Relaxed structures: InBNSb

One point defect at a time was put into InBNSb: N vacancy; Sb-on-In antisite. The perfect cell has 28 atoms. Its lattice was held, and the atoms relaxed.

A neutral N vacancy in InBNSb (R3m), 28-atom cell, relaxed in PBEsol (VASP):
{"group": "R3", "cell": {"a": 9.582, "c": 18.107}, "sites": [["B", "3a", 0, 0, 0.9367], ["B", "9b", 0.0495, 0.2368, 0.6447], ["B", "9b", 0.1446, 0.7157, 0.9765], ["In", "3a", 0, 0, 0.5196], ["In", "9b", 0.0479, 0.2397, 0.184], ["In", "9b", 0.1515, 0.7118, 0.5254], ["N", "9b", 0.0472, 0.2348, 0.5624], ["N", "9b", 0.1441, 0.7121, 0.8944], ["Sb", "3a", 0, 0, 0.3649], ["Sb", "9b", 0.0443, 0.2271, 0.0246], ["Sb", "9b", 0.1436, 0.719, 0.3665]]}

A neutral Sb-on-In antisite in InBNSb (R3m), 28-atom cell, relaxed in PBEsol (VASP):
{"group": "R3", "cell": {"a": 9.582, "c": 18.107}, "sites": [["B", "3a", 0, 0, 0.2616], ["B", "9b", 0.0507, 0.2479, 0.9288], ["B", "9b", 0.1407, 0.7112, 0.2632], ["In", "9b", 0.0425, 0.2325, 0.4693], ["In", "9b", 0.1423, 0.7087, 0.8013], ["N", "3a", 0, 0, 0.1782], ["N", "9b", 0.0541, 0.2651, 0.846], ["N", "9b", 0.1405, 0.7094, 0.1796], ["Sb", "3a", 0, 0, 0.6501], ["Sb", "3a", 0, 0, 0.8141], ["Sb", "9b", 0.0516, 0.2376, 0.3147], ["Sb", "9b", 0.1461, 0.7141, 0.6457]]}
